Relaxed structures: TaW3SSe7

One point defect at a time was put into TaW3SSe7: Se vacancy (site 6 of 7); Ta-on-W antisite (site 1 of 3). The perfect cell has 36 atoms. Its lattice was held, and the atoms relaxed.

TaW3SSe7 (P3m1), relaxed in r2SCAN+rVV10:
{"group": "P3m1", "cell": {"a": 3.321, "c": 25.985}, "sites": [["S", "1a", 0, 0, 0.8129], ["Se", "1a", 0, 0, 0.3102], ["Se", "1a", 0, 0, 0.4413], ["Se", "1a", 0, 0, 0.9349], ["Se", "1b", "1/3", "2/3", 0.0596], ["Se", "1b", "1/3", "2/3", 0.1872], ["Se", "1b", "1/3", "2/3", 0.5643], ["Se", "1b", "1/3", "2/3", 0.6918], ["Ta", "1b", "1/3", "2/3", 0.3758], ["W", "1a", 0, 0, 0.1234], ["W", "1a", 0, 0, 0.628], ["W", "1b", "1/3", "2/3", 0.8706]]}

TaW3SSe7 (P3m1), relaxed in rVV10:
{"group": "P3m1", "cell": {"a": 3.37, "c": 26.071}, "sites": [["S", "1a", 0, 0, 0.8122], ["Se", "1a", 0, 0, 0.3092], ["Se", "1a", 0, 0, 0.4424], ["Se", "1a", 0, 0, 0.9357], ["Se", "1b", "1/3", "2/3", 0.0582], ["Se", "1b", "1/3", "2/3", 0.1879], ["Se", "1b", "1/3", "2/3", 0.5637], ["Se", "1b", "1/3", "2/3", 0.6932], ["Ta", "1b", "1/3", "2/3", 0.3758], ["W", "1a", 0, 0, 0.123], ["W", "1a", 0, 0, 0.6284], ["W", "1b", "1/3", "2/3", 0.8704]]}

A neutral Se vacancy (site 6 of 7) in TaW3SSe7 (P3m1), 36-atom cell, relaxed in r2SCAN+rVV10:
{"group": "P31m", "cell": {"a": 5.752, "c": 25.985}, "sites": [["S", "3c", 0, 0.3333, 0.1872], ["Se", "1a", 0, 0, 0.3086], ["Se", "1a", 0, 0, 0.4362], ["Se", "1a", 0, 0, 0.9408], ["Se", "2b", "1/3", "2/3", 0.3086], ["Se", "2b", "1/3", "2/3", 0.4362], ["Se", "2b", "1/3", "2/3", 0.8124], ["Se", "2b", "1/3", "2/3", 0.9384], ["Se", "3c", 0, 0.3332, 0.6901], ["Se", "3c", 0, 0.3334, 0.0652], ["Se", "3c", 0, 0.3334, 0.559], ["Ta", "1a", 0, 0, 0.6245], ["Ta", "2b", "1/3", "2/3", 0.6245], ["W", "1a", 0, 0, 0.1294], ["W", "2b", "1/3", "2/3", 0.1295], ["W", "3c", 0, 0.3204, 0.8757], ["W", "3c", 0, 0.3333, 0.3724]]}

A neutral Se vacancy (site 6 of 7) in TaW3SSe7 (P3m1), 36-atom cell, relaxed in rVV10:
{"group": "P31m", "cell": {"a": 5.838, "c": 26.071}, "sites": [["S", "3c", 0, 0.3333, 0.1878], ["Se", "1a", 0, 0, 0.3073], ["Se", "1a", 0, 0, 0.4369], ["Se", "1a", 0, 0, 0.9424], ["Se", "2b", "1/3", "2/3", 0.3073], ["Se", "2b", "1/3", "2/3", 0.4369], ["Se", "2b", "1/3", "2/3", 0.8115], ["Se", "2b", "1/3", "2/3", 0.9392], ["Se", "3c", 0, 0.3331, 0.6915], ["Se", "3c", 0, 0.3334, 0.5583], ["Se", "3c", 0, 0.3334, 0.0643], ["Ta", "1a", 0, 0, 0.6248], ["Ta", "2b", "1/3", "2/3", 0.6248], ["W", "1a", 0, 0, 0.1296], ["W", "2b", "1/3", "2/3", 0.1296], ["W", "3c", 0, 0.3184, 0.8757], ["W", "3c", 0, 0.3333, 0.3721]]}

A neutral Ta-on-W antisite (site 1 of 3) in TaW3SSe7 (P3m1), 36-atom cell, relaxed in r2SCAN+rVV10:
{"group": "P31m", "cell": {"a": 5.752, "c": 25.985}, "sites": [["S", "1a", 0, 0, 0.1873], ["S", "2b", "1/3", "2/3", 0.1873], ["Se", "1a", 0, 0, 0.0654], ["Se", "1a", 0, 0, 0.5587], ["Se", "1a", 0, 0, 0.6898], ["Se", "2b", "1/3", "2/3", 0.0654], ["Se", "2b", "1/3", "2/3", 0.5587], ["Se", "2b", "1/3", "2/3", 0.6899], ["Se", "3c", 0, 0.6615, 0.436], ["Se", "3c", 0, 0.6616, 0.3074], ["Se", "3c", 0, 0.6667, 0.8128], ["Se", "3c", 0, "2/3", 0.9404], ["Ta", "1a", 0, 0, 0.3717], ["Ta", "3c", 0, 0.6666, 0.6242], ["W", "1a", 0, 0, 0.8766], ["W", "2b", "1/3", "2/3", 0.3717], ["W", "2b", "1/3", "2/3", 0.8766], ["W", "3c", 0, 0.6667, 0.1296]]}

A neutral Ta-on-W antisite (site 1 of 3) in TaW3SSe7 (P3m1), 36-atom cell, relaxed in rVV10:
{"group": "P31m", "cell": {"a": 5.838, "c": 26.071}, "sites": [["S", "1a", 0, 0, 0.1878], ["S", "2b", "1/3", "2/3", 0.1878], ["Se", "1a", 0, 0, 0.0643], ["Se", "1a", 0, 0, 0.5578], ["Se", "1a", 0, 0, 0.691], ["Se", "2b", "1/3", "2/3", 0.0643], ["Se", "2b", "1/3", "2/3", 0.5578], ["Se", "2b", "1/3", "2/3", 0.691], ["Se", "3c", 0, 0.6618, 0.4368], ["Se", "3c", 0, 0.6618, 0.3061], ["Se", "3c", 0, 0.6667, 0.8121], ["Se", "3c", 0, "2/3", 0.9417], ["Ta", "1a", 0, 0, 0.3714], ["Ta", "3c", 0, 0.6666, 0.6243], ["W", "1a", 0, 0, 0.8769], ["W", "2b", "1/3", "2/3", 0.3714], ["W", "2b", "1/3", "2/3", 0.8769], ["W", "3c", 0, 0.6667, 0.1297]]}
